Relaxed structures: PtSi

Films of PtSi with (001) faces were cut to different thicknesses. Each has the bulk's composition, and bare surfaces. The in-plane lattice was held at the bulk's, and all atoms relaxed.

The (001) surface of PtSi (Pnma), 6.0 Å film, relaxed in PBE (GPAW):
8
Lattice="5.659 0 0 0 3.6359 0 0 0 17.9817" pbc="T T F"
Si 4.002 0.909 6.529
Pt 5.585 2.727 7.463
Pt 2.858 2.727 7.712
Si 1.247 0.909 8.329
Si 4.412 2.727 9.652
Pt 2.801 0.909 10.27
Pt 0.074 0.909 10.518
Si 1.657 2.727 11.453
